Relaxed structures: Sc4InGeC2

In Sc4InGeC2, every Ge atom was replaced by Si, Ga or Sn. Each began in the structure of Sc4InGeC2, and the atoms and the lattice relaxed within its symmetry.

Sc4InGeC2 (P-6m2), relaxed in PBEsol (our DFT code):
{"group": "P-6m2", "cell": {"a": 3.297, "c": 14.565}, "sites": [["C", "2h", "1/3", "2/3", 0.2615], ["Ge", "1b", 0, 0, 0.5], ["In", "1e", "2/3", "1/3", 0], ["Sc", "2g", 0, 0, 0.1786], ["Sc", "2i", "2/3", "1/3", 0.3465]]}

Sc4InGeC2 (P-6m2), relaxed in r2SCAN+SOC (our DFT code):
{"group": "P-6m2", "cell": {"a": 3.333, "c": 14.632}, "sites": [["C", "2h", "1/3", "2/3", 0.2618], ["Ge", "1b", 0, 0, 0.5], ["In", "1e", "2/3", "1/3", 0], ["Sc", "2g", 0, 0, 0.1786], ["Sc", "2i", "2/3", "1/3", 0.3464]]}

Sc4InGeC2 (P-6m2), relaxed in r2SCAN-L (VASP):
{"group": "P-6m2", "cell": {"a": 3.333, "c": 14.604}, "sites": [["C", "2h", "1/3", "2/3", 0.2621], ["Ge", "1b", 0, 0, 0.5], ["In", "1e", "2/3", "1/3", 0], ["Sc", "2g", 0, 0, 0.1787], ["Sc", "2i", "2/3", "1/3", 0.3467]]}

Sc4InGeC2 (P-6m2), relaxed in HSE06 (our DFT code):
{"group": "P-6m2", "cell": {"a": 3.326, "c": 14.667}, "sites": [["C", "2h", "1/3", "2/3", 0.2617], ["Ge", "1b", 0, 0, 0.5], ["In", "1e", "2/3", "1/3", 0], ["Sc", "2g", 0, 0, 0.1787], ["Sc", "2i", "2/3", "1/3", 0.3453]]}

Sc4InGeC2 (P-6m2), relaxed in HSE12s (our DFT code):
{"group": "P-6m2", "cell": {"a": 3.327, "c": 14.673}, "sites": [["C", "2h", "1/3", "2/3", 0.2618], ["Ge", "1b", 0, 0, 0.5], ["In", "1e", "2/3", "1/3", 0], ["Sc", "2g", 0, 0, 0.1789], ["Sc", "2i", "2/3", "1/3", 0.3452]]}

Sc4InSiC2 (P-6m2), unstable to distortion according to a learned potential, relaxed in PBEsol (our DFT code):
{"group": "P-6m2", "cell": {"a": 3.288, "c": 14.516}, "sites": [["C", "2h", "1/3", "2/3", 0.263], ["In", "1e", "2/3", "1/3", 0], ["Sc", "2g", 0, 0, 0.1807], ["Sc", "2i", "2/3", "1/3", 0.3495], ["Si", "1b", 0, 0, 0.5]]}

Sc4InSiC2 (P-6m2), unstable to distortion according to a learned potential, relaxed in r2SCAN+SOC (our DFT code):
{"group": "P-6m2", "cell": {"a": 3.324, "c": 14.604}, "sites": [["C", "2h", "1/3", "2/3", 0.2631], ["In", "1e", "2/3", "1/3", 0], ["Sc", "2g", 0, 0, 0.1806], ["Sc", "2i", "2/3", "1/3", 0.3491], ["Si", "1b", 0, 0, 0.5]]}

Sc4InSiC2 (P-6m2), unstable to distortion according to a learned potential, relaxed in r2SCAN-L (VASP):
{"group": "P-6m2", "cell": {"a": 3.326, "c": 14.549}, "sites": [["C", "2h", "1/3", "2/3", 0.2637], ["In", "1e", "2/3", "1/3", 0], ["Sc", "2g", 0, 0, 0.181], ["Sc", "2i", "2/3", "1/3", 0.35], ["Si", "1b", 0, 0, 0.5]]}

Sc4InSiC2 (P-6m2), unstable to distortion according to a learned potential, relaxed in HSE06 (our DFT code):
{"group": "P-6m2", "cell": {"a": 3.316, "c": 14.632}, "sites": [["C", "2h", "1/3", "2/3", 0.2634], ["In", "1e", "2/3", "1/3", 0], ["Sc", "2g", 0, 0, 0.1811], ["Sc", "2i", "2/3", "1/3", 0.3486], ["Si", "1b", 0, 0, 0.5]]}

Sc4InSiC2 (P-6m2), unstable to distortion according to a learned potential, relaxed in HSE12s (our DFT code):
{"group": "P-6m2", "cell": {"a": 3.317, "c": 14.636}, "sites": [["C", "2h", "1/3", "2/3", 0.2636], ["In", "1e", "2/3", "1/3", 0], ["Sc", "2g", 0, 0, 0.1814], ["Sc", "2i", "2/3", "1/3", 0.3485], ["Si", "1b", 0, 0, 0.5]]}

Sc4InGaC2 (P-6m2), relaxed in PBEsol (our DFT code):
{"group": "P-6m2", "cell": {"a": 3.289, "c": 14.868}, "sites": [["C", "2h", "1/3", "2/3", 0.2569], ["Ga", "1b", 0, 0, 0.5], ["In", "1e", "2/3", "1/3", 0], ["Sc", "2g", 0, 0, 0.1763], ["Sc", "2i", "2/3", "1/3", 0.3412]]}

Sc4InGaC2 (P-6m2), relaxed in r2SCAN+SOC (our DFT code):
{"group": "P-6m2", "cell": {"a": 3.322, "c": 14.967}, "sites": [["C", "2h", "1/3", "2/3", 0.2571], ["Ga", "1b", 0, 0, 0.5], ["In", "1e", "2/3", "1/3", 0], ["Sc", "2g", 0, 0, 0.1768], ["Sc", "2i", "2/3", "1/3", 0.3413]]}

Sc4InGaC2 (P-6m2), relaxed in r2SCAN-L (VASP):
{"group": "P-6m2", "cell": {"a": 3.325, "c": 14.919}, "sites": [["C", "2h", "1/3", "2/3", 0.2572], ["Ga", "1b", 0, 0, 0.5], ["In", "1e", "2/3", "1/3", 0], ["Sc", "2g", 0, 0, 0.1766], ["Sc", "2i", "2/3", "1/3", 0.3414]]}

Sc4InGaC2 (P-6m2), relaxed in HSE06 (our DFT code):
{"group": "P-6m2", "cell": {"a": 3.318, "c": 15.034}, "sites": [["C", "2h", "1/3", "2/3", 0.257], ["Ga", "1b", 0, 0, 0.5], ["In", "1e", "2/3", "1/3", 0], ["Sc", "2g", 0, 0, 0.1774], ["Sc", "2i", "2/3", "1/3", 0.3404]]}

Sc4InGaC2 (P-6m2), relaxed in HSE12s (our DFT code):
{"group": "P-6m2", "cell": {"a": 3.32, "c": 15.046}, "sites": [["C", "2h", "1/3", "2/3", 0.2569], ["Ga", "1b", 0, 0, 0.5], ["In", "1e", "2/3", "1/3", 0], ["Sc", "2g", 0, 0, 0.1777], ["Sc", "2i", "2/3", "1/3", 0.3402]]}

Sc4InSnC2 (P-6m2), relaxed in r2SCAN-L (VASP):
{"group": "P-6m2", "cell": {"a": 3.361, "c": 14.997}, "sites": [["C", "2h", "1/3", "2/3", 0.2533], ["In", "1e", "2/3", "1/3", 0], ["Sc", "2g", 0, 0, 0.1704], ["Sc", "2i", "2/3", "1/3", 0.3328], ["Sn", "1b", 0, 0, 0.5]]}

Sc4InSnC2 (P-6m2), relaxed in HSE12s (our DFT code):
{"group": "P-6m2", "cell": {"a": 3.36, "c": 15.021}, "sites": [["C", "2h", "1/3", "2/3", 0.2539], ["In", "1e", "2/3", "1/3", 0], ["Sc", "2g", 0, 0, 0.1718], ["Sc", "2i", "2/3", "1/3", 0.3329], ["Sn", "1b", 0, 0, 0.5]]}

Sc4InSiC2 (P-6m2), held on the lattice of Sc4InGeC2, relaxed in r2SCAN (our DFT code):
{"group": "P-6m2", "cell": {"a": 3.333, "c": 14.639}, "sites": [["C", "2h", "1/3", "2/3", 0.2633], ["In", "1e", "2/3", "1/3", 0], ["Sc", "2g", 0, 0, 0.1811], ["Sc", "2i", "2/3", "1/3", 0.3492], ["Si", "1b", 0, 0, 0.5]]}

Sc4InSiC2 (P-6m2), held on the lattice of Sc4InGeC2, relaxed in PBEsol (our DFT code):
{"group": "P-6m2", "cell": {"a": 3.297, "c": 14.564}, "sites": [["C", "2h", "1/3", "2/3", 0.2632], ["In", "1e", "2/3", "1/3", 0], ["Sc", "2g", 0, 0, 0.1812], ["Sc", "2i", "2/3", "1/3", 0.3496], ["Si", "1b", 0, 0, 0.5]]}

Sc4InSiC2 (P-6m2), held on the lattice of Sc4InGeC2, relaxed in r2SCAN+SOC (our DFT code):
{"group": "P-6m2", "cell": {"a": 3.333, "c": 14.632}, "sites": [["C", "2h", "1/3", "2/3", 0.2632], ["In", "1e", "2/3", "1/3", 0], ["Sc", "2g", 0, 0, 0.181], ["Sc", "2i", "2/3", "1/3", 0.3492], ["Si", "1b", 0, 0, 0.5]]}

Sc4InSiC2 (P-6m2), held on the lattice of Sc4InGeC2, relaxed in r2SCAN-L (VASP):
{"group": "P-6m2", "cell": {"a": 3.333, "c": 14.603}, "sites": [["C", "2h", "1/3", "2/3", 0.2638], ["In", "1e", "2/3", "1/3", 0], ["Sc", "2g", 0, 0, 0.1814], ["Sc", "2i", "2/3", "1/3", 0.35], ["Si", "1b", 0, 0, 0.5]]}

Sc4InSiC2 (P-6m2), held on the lattice of Sc4InGeC2, relaxed in HSE06 (our DFT code):
{"group": "P-6m2", "cell": {"a": 3.326, "c": 14.671}, "sites": [["C", "2h", "1/3", "2/3", 0.2636], ["In", "1e", "2/3", "1/3", 0], ["Sc", "2g", 0, 0, 0.1815], ["Sc", "2i", "2/3", "1/3", 0.3486], ["Si", "1b", 0, 0, 0.5]]}

Sc4InSiC2 (P-6m2), held on the lattice of Sc4InGeC2, relaxed in HSE12s (our DFT code):
{"group": "P-6m2", "cell": {"a": 3.327, "c": 14.678}, "sites": [["C", "2h", "1/3", "2/3", 0.2638], ["In", "1e", "2/3", "1/3", 0], ["Sc", "2g", 0, 0, 0.1819], ["Sc", "2i", "2/3", "1/3", 0.3485], ["Si", "1b", 0, 0, 0.5]]}
